Relaxed structures: Rh5Co8Ni3

The amount of Fe in Rh5Co8Ni3 was varied, by putting it in place of one Co atom (site 4 of 8) in cells of 48 and 16 atoms. In each cell the atoms and the lattice relaxed.

Rh5Co8Ni3 (P3m1), spin-polarized, relaxed in r2SCAN:
{"group": "P3m1", "cell": {"a": 2.582, "c": 32.858}, "sites": [["Co", "1b", "1/3", "2/3", 0.158], ["Co", "1b", "1/3", "2/3", 0.4053], ["Co", "1b", "1/3", "2/3", 0.5257], ["Co", "1b", "1/3", "2/3", 0.9099], ["Co", "1c", "2/3", "1/3", 0.0986], ["Co", "1c", "2/3", "1/3", 0.2171], ["Co", "1c", "2/3", "1/3", 0.5838], ["Co", "1c", "2/3", "1/3", 0.8514], ["Ni", "1b", "1/3", "2/3", 0.0392], ["Ni", "1b", "1/3", "2/3", 0.2766], ["Ni", "1c", "2/3", "1/3", 0.4653], ["Rh", "1b", "1/3", "2/3", 0.648], ["Rh", "1b", "1/3", "2/3", 0.7872], ["Rh", "1c", "2/3", "1/3", 0.342], ["Rh", "1c", "2/3", "1/3", 0.7176], ["Rh", "1c", "2/3", "1/3", 0.9741]]}

Fe substituting for Co (site 4 of 8) in Rh5Co8Ni3 (P3m1), 4.17% Fe, spin-polarized, relaxed in r2SCAN:
{"group": "P31m", "cell": {"a": 4.477, "c": 32.864}, "sites": [["Co", "1a", 0, 0, 0.1578], ["Co", "1a", 0, 0, 0.5257], ["Co", "1a", 0, 0, 0.91], ["Co", "2b", "1/3", "2/3", 0.1577], ["Co", "2b", "1/3", "2/3", 0.4051], ["Co", "2b", "1/3", "2/3", 0.5263], ["Co", "2b", "1/3", "2/3", 0.91], ["Co", "3c", 0, 0.3328, 0.5841], ["Co", "3c", 0, 0.3332, 0.2168], ["Co", "3c", 0, 0.3333, 0.0984], ["Co", "3c", 0, 0.3334, 0.8515], ["Fe", "1a", 0, 0, 0.4056], ["Ni", "1a", 0, 0, 0.0391], ["Ni", "1a", 0, 0, 0.2765], ["Ni", "2b", "1/3", "2/3", 0.0391], ["Ni", "2b", "1/3", "2/3", 0.276], ["Ni", "3c", 0, 0.3368, 0.4658], ["Rh", "1a", 0, 0, 0.6483], ["Rh", "1a", 0, 0, 0.7874], ["Rh", "2b", "1/3", "2/3", 0.6483], ["Rh", "2b", "1/3", "2/3", 0.7873], ["Rh", "3c", 0, 0.3333, 0.9741], ["Rh", "3c", 0, 0.3333, 0.7178], ["Rh", "3c", 0, 0.3345, 0.3416]]}

Fe substituting for Co (site 4 of 8) in Rh5Co8Ni3 (P3m1), 4.17% Fe, spin-polarized, relaxed in PBEsol:
{"group": "P31m", "cell": {"a": 4.451, "c": 32.533}, "sites": [["Co", "1a", 0, 0, 0.1578], ["Co", "1a", 0, 0, 0.5257], ["Co", "1a", 0, 0, 0.9097], ["Co", "2b", "1/3", "2/3", 0.1577], ["Co", "2b", "1/3", "2/3", 0.4057], ["Co", "2b", "1/3", "2/3", 0.5262], ["Co", "2b", "1/3", "2/3", 0.9097], ["Co", "3c", 0, 0.3329, 0.5844], ["Co", "3c", 0, 0.3331, 0.217], ["Co", "3c", 0, 0.3333, 0.0984], ["Co", "3c", 0, 0.3333, 0.8511], ["Fe", "1a", 0, 0, 0.4057], ["Ni", "1a", 0, 0, 0.0392], ["Ni", "1a", 0, 0, 0.2765], ["Ni", "2b", "1/3", "2/3", 0.0392], ["Ni", "2b", "1/3", "2/3", 0.2762], ["Ni", "3c", 0, 0.3358, 0.4657], ["Rh", "1a", 0, 0, 0.6484], ["Rh", "1a", 0, 0, 0.7871], ["Rh", "2b", "1/3", "2/3", 0.6484], ["Rh", "2b", "1/3", "2/3", 0.7871], ["Rh", "3c", 0, 0.3333, 0.7177], ["Rh", "3c", 0, 0.3333, 0.9739], ["Rh", "3c", 0, 0.3342, 0.3418]]}

Fe substituting for Co (site 4 of 8) in Rh5Co8Ni3 (P3m1), 12.5% Fe, spin-polarized, relaxed in r2SCAN:
16
Lattice="2.5863 0 0 -1.2931 2.2398 0 0 0 32.9438" pbc="T T T"
Ni 0 1.493 1.277
Co 1.293 0.747 3.223
Co 0 1.493 5.176
Co 1.293 0.747 7.12
Ni 0 1.493 9.066
Rh 1.293 0.747 11.208
Fe 0 1.493 13.364
Ni 1.293 0.747 15.38
Co 0 1.493 17.365
Co 1.293 0.747 19.269
Rh 0 1.493 21.378
Rh 1.293 0.747 23.662
Rh 0 1.493 25.948
Co 1.293 0.747 28.056
Co 0 1.493 29.975
Rh 1.293 0.747 32.083

Fe substituting for Co (site 4 of 8) in Rh5Co8Ni3 (P3m1), 12.5% Fe, spin-polarized, relaxed in PBEsol:
16
Lattice="2.5702 0 0 -1.2851 2.2259 0 0 0 32.5771" pbc="T T T"
Ni 0 1.484 1.272
Co 1.285 0.742 3.198
Co 0 1.484 5.129
Co 1.285 0.742 7.055
Ni 0 1.484 8.981
Rh 1.285 0.742 11.119
Fe 0 1.484 13.209
Ni 1.285 0.742 15.192
Co 0 1.484 17.154
Co 1.285 0.742 19.049
Rh 0 1.484 21.132
Rh 1.285 0.742 23.39
Rh 0 1.484 25.647
Co 1.285 0.742 27.73
Co 0 1.484 29.636
Rh 1.285 0.742 31.724

Fe substituting for Co (site 4 of 8) in Rh5Co8Ni3 (P3m1), 12.5% Fe, spin-polarized, relaxed in HSE06:
16
Lattice="2.6602 0 0 -1.3301 2.3038 0 0 0 33.1863" pbc="T T T"
Ni 0 1.536 1.098
Co 1.33 0.768 3.254
Co 0 1.536 5.324
Co 1.33 0.768 7.318
Ni 0 1.536 9.309
Rh 1.33 0.768 11.463
Fe 0 1.536 13.521
Ni 1.33 0.768 15.498
Co 0 1.536 17.509
Co 1.33 0.768 19.443
Rh 0 1.536 21.572
Rh 1.33 0.768 23.788
Rh 0 1.536 25.999
Co 1.33 0.768 28.132
Co 0 1.536 30.062
Rh 1.33 0.768 32.201
